Relaxed structures: MoAl5

The amount of Bi in MoAl5 was varied, by putting it in place of one Al atom (next to 10 Al and 2 Mo) in cells of 48 and 12 atoms. In each cell the atoms and the lattice relaxed.

MoAl5 (R-3c), relaxed in HSEsol:
{"group": "R-3c", "cell": {"a": 4.893, "c": 26.008}, "sites": [["Al", "12c", 0, 0, 0.1694], ["Al", "18e", 0, 0.3467, 0.75], ["Mo", "6b", 0, 0, 0]]}

Bi substituting for Al (next to 10 Al and 2 Mo) in MoAl5 (R-3c), 2.5% Bi, relaxed in r2SCAN:
{"group": "C2", "cell": {"a": 17.121, "b": 9.854, "c": 10.468, "beta": 122.92}, "sites": [["Al", "2a", 0, 0.0803, 0], ["Al", "2a", 0, 0.5786, 0], ["Al", "2b", 0, 0.4236, 0.5], ["Al", "4c", 0.0808, 0.7513, 0.2444], ["Al", "4c", 0.0813, 0.2523, 0.241], ["Al", "4c", 0.0813, 0.2487, 0.7433], ["Al", "4c", 0.0857, 0.837, 0.0004], ["Al", "4c", 0.0859, 0.7395, 0.7536], ["Al", "4c", 0.0864, 0.3362, 0.9987], ["Al", "4c", 0.0885, 0.1737, 0.4967], ["Al", "4c", 0.091, 0.6564, 0.503], ["Al", "4c", 0.1626, 0.5845, 0.0007], ["Al", "4c", 0.1638, 0.0865, 0.9996], ["Al", "4c", 0.1649, 0.4147, 0.5005], ["Al", "4c", 0.1663, 0.5016, 0.2548], ["Al", "4c", 0.1686, 0.0019, 0.2538], ["Al", "4c", 0.1701, 0.4964, 0.7581], ["Al", "4c", 0.1707, 0.9142, 0.4995], ["Al", "4c", 0.1755, 0.0022, 0.7629], ["Al", "4c", 0.2489, 0.1712, 0.4985], ["Al", "4c", 0.2494, 0.8265, 0.9999], ["Bi", "2b", 0, 0.9203, 0.5], ["Mo", "4c", 0.0002, 0.5006, 0.7489], ["Mo", "4c", 0.0015, 0.0039, 0.2456], ["Mo", "4c", 0.2497, 0.2501, 0.2491], ["Mo", "4c", 0.2497, 0.7492, 0.2507]]}

Bi substituting for Al (next to 10 Al and 2 Mo) in MoAl5 (R-3c), 2.5% Bi, relaxed in PBEsol:
{"group": "C2", "cell": {"a": 17.15, "b": 9.87, "c": 10.455, "beta": 123.02}, "sites": [["Al", "2a", 0, 0.0793, 0], ["Al", "2a", 0, 0.5779, 0], ["Al", "2b", 0, 0.4245, 0.5], ["Al", "4c", 0.0805, 0.7516, 0.2437], ["Al", "4c", 0.0811, 0.2488, 0.7427], ["Al", "4c", 0.0811, 0.2523, 0.2406], ["Al", "4c", 0.0858, 0.7389, 0.753], ["Al", "4c", 0.0862, 0.8375, 0.0002], ["Al", "4c", 0.0868, 0.3367, 0.9987], ["Al", "4c", 0.0889, 0.1726, 0.4971], ["Al", "4c", 0.0914, 0.6566, 0.5027], ["Al", "4c", 0.1621, 0.5849, 0.0009], ["Al", "4c", 0.1633, 0.087, 0.9994], ["Al", "4c", 0.1644, 0.4141, 0.5005], ["Al", "4c", 0.1664, 0.5017, 0.2553], ["Al", "4c", 0.1687, 0.002, 0.2542], ["Al", "4c", 0.1703, 0.9139, 0.4995], ["Al", "4c", 0.1703, 0.4963, 0.7586], ["Al", "4c", 0.1757, 0.0022, 0.7631], ["Al", "4c", 0.2489, 0.1721, 0.4987], ["Al", "4c", 0.2494, 0.8257, 0.9998], ["Bi", "2b", 0, 0.9203, 0.5], ["Mo", "4c", 0.0002, 0.5007, 0.749], ["Mo", "4c", 0.0017, 0.0041, 0.2457], ["Mo", "4c", 0.2497, 0.2502, 0.2492], ["Mo", "4c", 0.2497, 0.7493, 0.2506]]}

Bi substituting for Al (next to 10 Al and 2 Mo) in MoAl5 (R-3c), 2.5% Bi, relaxed in HSE06:
{"group": "C2", "cell": {"a": 17.192, "b": 9.878, "c": 10.442, "beta": 123.1}, "sites": [["Al", "2a", 0, 0.0785, 0], ["Al", "2a", 0, 0.5771, 0], ["Al", "2b", 0, 0.4261, 0.5], ["Al", "4c", 0.0803, 0.7515, 0.2427], ["Al", "4c", 0.0806, 0.2523, 0.2395], ["Al", "4c", 0.0807, 0.2491, 0.7417], ["Al", "4c", 0.0857, 0.7386, 0.7519], ["Al", "4c", 0.0866, 0.8378, 0.9998], ["Al", "4c", 0.0873, 0.3372, 0.9987], ["Al", "4c", 0.0891, 0.1721, 0.4969], ["Al", "4c", 0.0924, 0.6566, 0.5028], ["Al", "4c", 0.1618, 0.5852, 0.001], ["Al", "4c", 0.1626, 0.0874, 0.9992], ["Al", "4c", 0.1641, 0.4138, 0.5006], ["Al", "4c", 0.1668, 0.5018, 0.2562], ["Al", "4c", 0.1689, 0.0019, 0.2549], ["Al", "4c", 0.1698, 0.9134, 0.4996], ["Al", "4c", 0.1709, 0.4962, 0.7597], ["Al", "4c", 0.1758, 0.0018, 0.7636], ["Al", "4c", 0.2485, 0.1727, 0.4984], ["Al", "4c", 0.2493, 0.8249, 0.9994], ["Bi", "2b", 0, 0.9205, 0.5], ["Mo", "4c", 0.0002, 0.5013, 0.7487], ["Mo", "4c", 0.0019, 0.0043, 0.2461], ["Mo", "4c", 0.2493, 0.2501, 0.2489], ["Mo", "4c", 0.25, 0.7489, 0.2508]]}

Bi substituting for Al (next to 10 Al and 2 Mo) in MoAl5 (R-3c), 2.5% Bi, relaxed in HSEsol:
{"group": "C2", "cell": {"a": 17.098, "b": 9.825, "c": 10.396, "beta": 123.06}, "sites": [["Al", "2a", 0, 0.0785, 0], ["Al", "2a", 0, 0.5771, 0], ["Al", "2b", 0, 0.426, 0.5], ["Al", "4c", 0.0804, 0.7514, 0.2428], ["Al", "4c", 0.0806, 0.2523, 0.2396], ["Al", "4c", 0.0808, 0.249, 0.7418], ["Al", "4c", 0.0856, 0.7391, 0.7518], ["Al", "4c", 0.0865, 0.8377, 0.9999], ["Al", "4c", 0.0872, 0.3372, 0.9987], ["Al", "4c", 0.089, 0.1722, 0.4969], ["Al", "4c", 0.0922, 0.6568, 0.5028], ["Al", "4c", 0.1619, 0.5852, 0.0009], ["Al", "4c", 0.1627, 0.0873, 0.9992], ["Al", "4c", 0.1641, 0.4139, 0.5006], ["Al", "4c", 0.1668, 0.5017, 0.2562], ["Al", "4c", 0.1688, 0.0018, 0.2549], ["Al", "4c", 0.1698, 0.9134, 0.4997], ["Al", "4c", 0.1708, 0.4963, 0.7596], ["Al", "4c", 0.1756, 0.0017, 0.7635], ["Al", "4c", 0.2485, 0.1727, 0.4984], ["Al", "4c", 0.2494, 0.8249, 0.9995], ["Bi", "2b", 0, 0.9209, 0.5], ["Mo", "4c", 0.0002, 0.5013, 0.7487], ["Mo", "4c", 0.0018, 0.004, 0.2462], ["Mo", "4c", 0.2493, 0.2501, 0.2489], ["Mo", "4c", 0.25, 0.7488, 0.2509]]}

Bi substituting for Al (next to 10 Al and 2 Mo) in MoAl5 (R-3c), 10% Bi, relaxed in r2SCAN:
12
Lattice="-4.995 0 0 2.4975 -4.3952 0.0272 2.4975 1.411 8.9392" pbc="T T T"
Al -0.838 -1.417 2.242
Al -3.336 -0.075 2.241
Bi 1.691 -2.944 2.255
Mo -2.448 -1.443 4.517
Al -0.093 -3.017 4.569
Al 0.031 -0.145 4.606
Al 3.36 -2.877 6.737
Al 0.862 -1.599 6.712
Al -1.713 -0.041 6.711
Al 0.031 0.064 8.816
Al 2.405 -1.46 8.881
Mo -2.448 1.362 8.905

Bi substituting for Al (next to 10 Al and 2 Mo) in MoAl5 (R-3c), 10% Bi, relaxed in PBEsol:
12
Lattice="-5.0172 0 0 2.5086 -4.4114 0.0111 2.5086 1.4485 8.8897" pbc="T T T"
Bi 1.724 -2.946 2.231
Al -0.837 -1.413 2.228
Al -3.345 -0.068 2.223
Al -0.107 -3.003 4.513
Mo -2.46 -1.399 4.482
Al 0.03 -0.129 4.585
Al 3.38 -2.843 6.686
Al 0.871 -1.602 6.665
Al -1.736 -0.016 6.67
Al 2.402 -1.441 8.838
Al 0.03 0.096 8.755
Mo -2.46 1.366 8.858

Bi substituting for Al (next to 10 Al and 2 Mo) in MoAl5 (R-3c), 10% Bi, relaxed in HSE06:
12
Lattice="-5.0084 0 0 2.5042 -4.4298 0.0291 2.5042 1.4177 8.8661" pbc="T T T"
Bi 1.708 -2.968 2.238
Al -0.847 -1.413 2.227
Al -3.352 -0.093 2.221
Al -0.106 -3.052 4.516
Mo -2.447 -1.441 4.47
Al 0.03 -0.163 4.582
Al 3.384 -2.871 6.688
Al 0.88 -1.647 6.655
Al -1.737 -0.044 6.657
Al 0.03 0.075 8.732
Al 2.399 -1.466 8.827
Mo -2.447 1.353 8.843

Bi substituting for Al (next to 10 Al and 2 Mo) in MoAl5 (R-3c), 10% Bi, relaxed in HSEsol:
12
Lattice="-4.9733 0 0 2.4867 -4.3955 0.0323 2.4867 1.4002 8.8402" pbc="T T T"
Bi 1.693 -2.947 2.234
Al -0.84 -1.406 2.221
Al -3.327 -0.092 2.215
Al -0.097 -3.03 4.507
Mo -2.435 -1.446 4.459
Al 0.029 -0.159 4.564
Al 0.871 -1.63 6.64
Al -1.722 -0.049 6.638
Al 3.357 -2.863 6.669
Al 0.029 0.062 8.712
Al 2.39 -1.463 8.801
Mo -2.435 1.348 8.817
